Relaxed structures: Ti3C2Si

In Ti3C2Si, one Ti atom in 24 (3-fold site) was replaced by Cr or Pt. All runs used one cell of 48 atoms, in which the atoms and the lattice relaxed.

Cr substituting for Ti (3-fold site) in Ti3C2Si (P63/mmc), 1 in 24, relaxed in r2SCAN:
{"group": "P3m1", "cell": {"a": 6.119, "c": 17.598}, "sites": [["C", "1a", 0, 0, 0.5716], ["C", "1a", 0, 0, 0.9289], ["C", "1c", "2/3", "1/3", 0.0748], ["C", "1c", "2/3", "1/3", 0.4241], ["C", "3d", 0.0004, 0.5002, 0.929], ["C", "3d", 0.1646, 0.3293, 0.0748], ["C", "3d", 0.168, 0.3361, 0.4265], ["C", "3d", 0.5001, 0.0002, 0.5717], ["Cr", "1a", 0, 0, 0.1302], ["Si", "1b", "1/3", "2/3", 0.2501], ["Si", "1b", "1/3", "2/3", 0.7504], ["Si", "3d", 0.2961, 0.1481, 0.2469], ["Si", "3d", 0.3338, 0.1669, 0.7504], ["Ti", "1a", 0, 0, 0.3672], ["Ti", "1b", "1/3", "2/3", 0.0027], ["Ti", "1b", "1/3", "2/3", 0.4987], ["Ti", "1c", "2/3", "1/3", 0.6348], ["Ti", "1c", "2/3", "1/3", 0.8661], ["Ti", "3d", 0.0009, 0.5004, 0.3614], ["Ti", "3d", 0.1666, 0.3333, 0.6348], ["Ti", "3d", 0.1667, 0.3334, 0.8659], ["Ti", "3d", 0.3324, 0.1662, 0.0019], ["Ti", "3d", 0.3345, 0.1673, 0.4989], ["Ti", "3d", 0.5008, 0.0015, 0.1379]]}

Cr substituting for Ti (3-fold site) in Ti3C2Si (P63/mmc), 1 in 24, relaxed in PBEsol:
{"group": "P3m1", "cell": {"a": 6.065, "c": 17.518}, "sites": [["C", "1a", 0, 0, 0.5713], ["C", "1a", 0, 0, 0.9291], ["C", "1c", "2/3", "1/3", 0.074], ["C", "1c", "2/3", "1/3", 0.4252], ["C", "3d", 0.0004, 0.5002, 0.9292], ["C", "3d", 0.1642, 0.3284, 0.0744], ["C", "3d", 0.1678, 0.3355, 0.4268], ["C", "3d", 0.5, 0.0001, 0.5715], ["Cr", "1a", 0, 0, 0.1305], ["Si", "1b", "1/3", "2/3", 0.2501], ["Si", "1b", "1/3", "2/3", 0.7504], ["Si", "3d", 0.3054, 0.1527, 0.2472], ["Si", "3d", 0.3336, 0.1668, 0.7503], ["Ti", "1a", 0, 0, 0.3668], ["Ti", "1b", "1/3", "2/3", 0.0026], ["Ti", "1b", "1/3", "2/3", 0.4988], ["Ti", "1c", "2/3", "1/3", 0.6346], ["Ti", "1c", "2/3", "1/3", 0.8661], ["Ti", "3d", 0.0004, 0.5002, 0.362], ["Ti", "3d", 0.1666, 0.3333, 0.6346], ["Ti", "3d", 0.1667, 0.3334, 0.866], ["Ti", "3d", 0.3325, 0.1662, 0.0017], ["Ti", "3d", 0.3344, 0.1672, 0.499], ["Ti", "3d", 0.5009, 0.0017, 0.1374]]}

Cr substituting for Ti (3-fold site) in Ti3C2Si (P63/mmc), 1 in 24, relaxed in HSE06:
{"group": "P3m1", "cell": {"a": 6.079, "c": 17.527}, "sites": [["C", "1a", 0, 0, 0.5715], ["C", "1a", 0, 0, 0.929], ["C", "1c", "2/3", "1/3", 0.074], ["C", "1c", "2/3", "1/3", 0.4248], ["C", "3d", 0.0003, 0.5001, 0.9292], ["C", "3d", 0.1645, 0.3289, 0.0748], ["C", "3d", 0.1676, 0.3352, 0.4265], ["C", "3d", 0.5001, 0.0001, 0.5716], ["Cr", "1a", 0, 0, 0.1314], ["Si", "1b", "1/3", "2/3", 0.2502], ["Si", "1b", "1/3", "2/3", 0.7504], ["Si", "3d", 0.3065, 0.1533, 0.2469], ["Si", "3d", 0.3339, 0.167, 0.7504], ["Ti", "1a", 0, 0, 0.3666], ["Ti", "1b", "1/3", "2/3", 0.003], ["Ti", "1b", "1/3", "2/3", 0.4986], ["Ti", "1c", "2/3", "1/3", 0.6345], ["Ti", "1c", "2/3", "1/3", 0.8664], ["Ti", "3d", 0.0004, 0.5002, 0.3619], ["Ti", "3d", 0.1667, 0.3334, 0.6345], ["Ti", "3d", 0.1668, 0.3335, 0.8662], ["Ti", "3d", 0.3319, 0.166, 0.002], ["Ti", "3d", 0.3344, 0.1672, 0.4988], ["Ti", "3d", 0.5009, 0.0019, 0.1373]]}

Pt substituting for Ti (3-fold site) in Ti3C2Si (P63/mmc), 1 in 24, relaxed in r2SCAN:
{"group": "P3m1", "cell": {"a": 6.129, "c": 17.684}, "sites": [["C", "1a", 0, 0, 0.5722], ["C", "1a", 0, 0, 0.9286], ["C", "1c", "2/3", "1/3", 0.0733], ["C", "1c", "2/3", "1/3", 0.4262], ["C", "3d", 0.0001, 0.5, 0.5721], ["C", "3d", 0.0001, 0.5, 0.9274], ["C", "3d", 0.168, 0.3359, 0.4275], ["C", "3d", 0.1713, 0.3427, 0.0719], ["Pt", "1a", 0, 0, 0.142], ["Si", "1b", "1/3", "2/3", 0.2494], ["Si", "1b", "1/3", "2/3", 0.7498], ["Si", "3d", 0.3076, 0.1538, 0.2513], ["Si", "3d", 0.3359, 0.1679, 0.7497], ["Ti", "1a", 0, 0, 0.3685], ["Ti", "1b", "1/3", "2/3", 0.0002], ["Ti", "1b", "1/3", "2/3", 0.4992], ["Ti", "1c", "2/3", "1/3", 0.635], ["Ti", "1c", "2/3", "1/3", 0.8644], ["Ti", "3d", 0.0006, 0.5003, 0.3629], ["Ti", "3d", 0.1663, 0.3325, 0.864], ["Ti", "3d", 0.1667, 0.3335, 0.6348], ["Ti", "3d", 0.3321, 0.166, 0.9999], ["Ti", "3d", 0.3351, 0.1676, 0.4998], ["Ti", "3d", 0.5006, 0.0013, 0.1357]]}

Pt substituting for Ti (3-fold site) in Ti3C2Si (P63/mmc), 1 in 24, relaxed in PBEsol:
{"group": "P3m1", "cell": {"a": 6.076, "c": 17.599}, "sites": [["C", "1a", 0, 0, 0.5719], ["C", "1a", 0, 0, 0.9288], ["C", "1c", "2/3", "1/3", 0.0725], ["C", "1c", "2/3", "1/3", 0.4269], ["C", "3d", 0.0001, 0.5, 0.9277], ["C", "3d", 0.0001, 0.5001, 0.5718], ["C", "3d", 0.1678, 0.3356, 0.4278], ["C", "3d", 0.1709, 0.3417, 0.0719], ["Pt", "1a", 0, 0, 0.1407], ["Si", "1b", "1/3", "2/3", 0.2495], ["Si", "1b", "1/3", "2/3", 0.7497], ["Si", "3d", 0.3134, 0.1567, 0.2515], ["Si", "3d", 0.3354, 0.1677, 0.7497], ["Ti", "1a", 0, 0, 0.3682], ["Ti", "1b", "1/3", "2/3", 0.0002], ["Ti", "1b", "1/3", "2/3", 0.4994], ["Ti", "1c", "2/3", "1/3", 0.6348], ["Ti", "1c", "2/3", "1/3", 0.8644], ["Ti", "3d", 0.0005, 0.5002, 0.3633], ["Ti", "3d", 0.1662, 0.3325, 0.8642], ["Ti", "3d", 0.1667, 0.3334, 0.6347], ["Ti", "3d", 0.3325, 0.1663, 0.9998], ["Ti", "3d", 0.3349, 0.1675, 0.4998], ["Ti", "3d", 0.5008, 0.0017, 0.1356]]}

Pt substituting for Ti (3-fold site) in Ti3C2Si (P63/mmc), 1 in 24, relaxed in HSE06:
{"group": "P3m1", "cell": {"a": 6.09, "c": 17.626}, "sites": [["C", "1a", 0, 0, 0.5722], ["C", "1a", 0, 0, 0.9286], ["C", "1c", "2/3", "1/3", 0.0728], ["C", "1c", "2/3", "1/3", 0.4268], ["C", "3d", 0.0002, 0.5001, 0.572], ["C", "3d", 0.0003, 0.5001, 0.9275], ["C", "3d", 0.1678, 0.3356, 0.4276], ["C", "3d", 0.1713, 0.3426, 0.072], ["Pt", "1a", 0, 0, 0.142], ["Si", "1b", "1/3", "2/3", 0.2495], ["Si", "1b", "1/3", "2/3", 0.7498], ["Si", "3d", 0.3122, 0.1561, 0.2515], ["Si", "3d", 0.336, 0.168, 0.7496], ["Ti", "1a", 0, 0, 0.3684], ["Ti", "1b", "1/3", "2/3", 0.0003], ["Ti", "1b", "1/3", "2/3", 0.4992], ["Ti", "1c", "2/3", "1/3", 0.6348], ["Ti", "1c", "2/3", "1/3", 0.8644], ["Ti", "3d", 0.0002, 0.5001, 0.3634], ["Ti", "3d", 0.1663, 0.3325, 0.8642], ["Ti", "3d", 0.1668, 0.3336, 0.6346], ["Ti", "3d", 0.3321, 0.1661, 0.9997], ["Ti", "3d", 0.3351, 0.1675, 0.4999], ["Ti", "3d", 0.5008, 0.0016, 0.1352]]}
